Relaxed structures: SrTiO3

In SrTiO3, one Sr atom in 8 was replaced by Ba or Bi. All runs used one cell of 40 atoms, in which the atoms and the lattice relaxed.

SrTiO3 (I4/mcm), relaxed in BEEF-vdW (VASP):
{"group": "I4/mcm", "cell": {"a": 5.581, "c": 7.925}, "sites": [["O", "4a", 0, 0, 0.25], ["O", "8h", 0.2302, 0.2698, 0], ["Sr", "4b", 0, 0.5, 0.25], ["Ti", "4c", 0, 0, 0]]}

Ba substituting for Sr in SrTiO3 (I4/mcm), 1 in 8, relaxed in r2SCAN (VASP):
{"group": "I-4m2", "cell": {"a": 7.848, "c": 15.697}, "sites": [["Ba", "2d", 0, 0.5, 0.75], ["O", "8g", 0.2497, 0.2497, 0], ["O", "8h", 0.2462, 0.2538, 0.25], ["O", "8i", 0, 0.2437, 0.8758], ["O", "8i", 0, 0.248, 0.3761], ["O", "8i", 0, 0.2496, 0.6237], ["O", "8i", 0, 0.2547, 0.1239], ["Sr", "2a", 0, 0, 0], ["Sr", "2b", 0, 0, 0.5], ["Sr", "2c", 0, 0.5, 0.25], ["Sr", "4e", 0, 0, 0.2501], ["Sr", "4f", 0, 0.5, 0.5003], ["Ti", "16j", 0.2487, 0.2512, 0.1244]]}

Ba substituting for Sr in SrTiO3 (I4/mcm), 1 in 8, relaxed in BEEF-vdW (VASP):
{"group": "I-4m2", "cell": {"a": 7.927, "c": 15.858}, "sites": [["Ba", "2d", 0, 0.5, 0.75], ["O", "8g", 0.2495, 0.2495, 0], ["O", "8h", 0.2463, 0.2537, 0.25], ["O", "8i", 0, 0.2425, 0.8757], ["O", "8i", 0, 0.2466, 0.3761], ["O", "8i", 0, 0.251, 0.6236], ["O", "8i", 0, 0.2562, 0.1239], ["Sr", "2a", 0, 0, 0], ["Sr", "2b", 0, 0, 0.5], ["Sr", "2c", 0, 0.5, 0.25], ["Sr", "4e", 0, 0, 0.2502], ["Sr", "4f", 0, 0.5, 0.5004], ["Ti", "16j", 0.2487, 0.2512, 0.1244]]}

Bi substituting for Sr in SrTiO3 (I4/mcm), 1 in 8, spin-polarized, relaxed in r2SCAN (VASP):
{"group": "I-4m2", "cell": {"a": 7.797, "c": 15.747}, "sites": [["Bi", "2d", 0, 0.5, 0.75], ["O", "8g", 0.2463, 0.2463, 0.5], ["O", "8h", 0.2441, 0.2559, 0.75], ["O", "8i", 0, 0.2211, 0.8769], ["O", "8i", 0, 0.2212, 0.3735], ["O", "8i", 0, 0.277, 0.1262], ["O", "8i", 0, 0.2869, 0.6285], ["Sr", "2a", 0, 0, 0], ["Sr", "2b", 0, 0, 0.5], ["Sr", "2c", 0, 0.5, 0.25], ["Sr", "4e", 0, 0, 0.2493], ["Sr", "4f", 0, 0.5, 0.5001], ["Ti", "16j", 0.2491, 0.2497, 0.1247]]}

Bi substituting for Sr in SrTiO3 (I4/mcm), 1 in 8, spin-polarized, relaxed in PBEsol (VASP):
{"group": "I-4m2", "cell": {"a": 7.756, "c": 15.686}, "sites": [["Bi", "2d", 0, 0.5, 0.75], ["O", "8g", 0.2463, 0.2463, 0.5], ["O", "8h", 0.2439, 0.2561, 0.75], ["O", "8i", 0, 0.2184, 0.8771], ["O", "8i", 0, 0.2187, 0.3735], ["O", "8i", 0, 0.2796, 0.1264], ["O", "8i", 0, 0.2892, 0.6282], ["Sr", "2a", 0, 0, 0], ["Sr", "2b", 0, 0, 0.5], ["Sr", "2c", 0, 0.5, 0.25], ["Sr", "4e", 0, 0, 0.2492], ["Sr", "4f", 0, 0.5, 0.5001], ["Ti", "16j", 0.2491, 0.2497, 0.1247]]}

Bi substituting for Sr in SrTiO3 (I4/mcm), 1 in 8, spin-polarized, relaxed in BEEF-vdW (VASP):
{"group": "I-4m2", "cell": {"a": 7.877, "c": 15.907}, "sites": [["Bi", "2d", 0, 0.5, 0.75], ["O", "8g", 0.2465, 0.2465, 0.5], ["O", "8h", 0.2448, 0.2552, 0.75], ["O", "8i", 0, 0.2199, 0.8769], ["O", "8i", 0, 0.2202, 0.3737], ["O", "8i", 0, 0.2782, 0.1261], ["O", "8i", 0, 0.2873, 0.6283], ["Sr", "2a", 0, 0, 0], ["Sr", "2b", 0, 0, 0.5], ["Sr", "2c", 0, 0.5, 0.25], ["Sr", "4e", 0, 0, 0.2495], ["Sr", "4f", 0, 0.5, 0.5004], ["Ti", "16j", 0.2488, 0.2498, 0.1247]]}
